Trigonal NaTiAlTaO6 from first principles

This crystal was derived from LiLa2TaO6 (R-3) by replacing La by Al, then replacing Li by Na, then replacing 50% of the Al by Ti in an ordered pattern.

VASP relaxed the cell in PBEsol, with PBE PAW potentials (O, Na_pv, Al, Ti_sv, Ta_pv), a 520 eV cutoff, Gaussian smearing of 0.1 eV. That geometry also served for G0W0@HSE06 (VASP).

Computing times, on virtual CPUs of a shared Intel Xeon server
Method | k-points | One run
PBEsol (VASP) | 8×8×8 | not given
r2SCAN (GPAW) | 8×8×8 | 9.9 min on 8 CPUs
PBEsol0 (VASP) | 3×3×3 | not given
HSE06 (VASP) | 5×5×5 | not given
G0W0@HSE06 (VASP) | 4×4×4 | not given
QSGW (VASP) | 2×2×2 | not given
RPA@r2SCAN (VASP) | n/a | not given
PBEsol+DMFT (w2dynamics) | 8×8×8 | not given
One run is the wall time to compute the 10-atom cell from scratch, at fixed geometry with those k-points, plus any analysis of its bands, orbitals and charges, which differs between methods. Semilocal runs correct the energies, forces and stresses of PBEsol0 (VASP) for a coarse k-mesh, and a single run's time leaves them out. The RPA's time for a cell covers about twenty starts of its program, on the primitive cell and several k-meshes, which count as one run. DMFT's k-points and times are for primitive cells, which can have fewer atoms, and one run covers its bands and all the iterations of its loop.

The G0W0@HSE06 gap is rough, as its basis and k-mesh aren't fully converged. Bulk NaTiAlTaO6 was computed with parallel spins. At its relaxed geometry under PBEsol, one antiparallel start ends within 15 meV per magnetic atom, so the true order is left open.

The crystal is trigonal (R3). Its primitive cell in JSON:
{"lattice_angstrom": [[2.6344, 1.521, 4.7869], [-2.6344, 1.521, 4.7869], [0.0, -3.0419, 4.7869]], "species": ["Na", "O", "O", "O", "O", "O", "O", "Ti", "Al", "Ta"], "fractional": [[0.0024, 0.0024, 0.0024], [0.3245, 0.5538, 0.8905], [0.6806, 0.4666, 0.0859], [0.8905, 0.3245, 0.5538], [0.0859, 0.6806, 0.4666], [0.5538, 0.8905, 0.3245], [0.4666, 0.0859, 0.6806], [0.3113, 0.3113, 0.3113], [0.6888, 0.6888, 0.6888], [0.4955, 0.4955, 0.4955]]}

Property | PBEsol | G0W0@HSE06
Band gap (eV) | 0.30 | 2.54
Formation energy (eV/atom) | −2.738 | n/a
Spin moment per atom (μB) | 0.10 | n/a
Volume per atom (Å³) | 11.51 | n/a

In PBEsol the valence edge is mainly Ti d and O p; the conduction edge is mainly Ti d and Ta d. QSGW tends to overestimate gaps. The self-consistent QSGW in the program VASP gives a band gap of 3.09 eV. Dynamical mean-field theory (PBEsol+DMFT in w2dynamics; U = 4.6 eV and J = 0.57 eV on Ti d; a static U of 8 eV on O p) describes the paramagnet at 600 K. Such results depend on U and J, and a gap is typically 0.6 eV off. The paramagnet is an insulator, whose states are 66% Ti d just below the gap and 66% just above. It has a gap of about 0.6 eV and unscreened d moments of up to 0.7 μB.

At 0 K, the machine-learned potential SevenNet-0 finds no imaginary vibration in a supercell of 80 atoms. Its PBEsol energy of mixing from NaAl2TaO6 and NaTi2TaO6 in the R-3 structure is +20 meV/atom. The RPA's numerical error is about 5 meV per atom in a crystal with a clear gap and 15 in one without (40 in a magnetic metal), or at times three times that, so it doesn't resolve smaller differences. Between two structures, the frozen 4f shell of Ta can add up to 5 meV per atom for each 1% by which their volumes differ. In RPA@r2SCAN (VASP), at the PBEsol geometry and so with some strain energy, this crystal's formation energy from the elements is −2.867 eV/atom, and its energy of mixing from NaAl2TaO6 and NaTi2TaO6 in the R-3 structure is 5.7 meV/atom.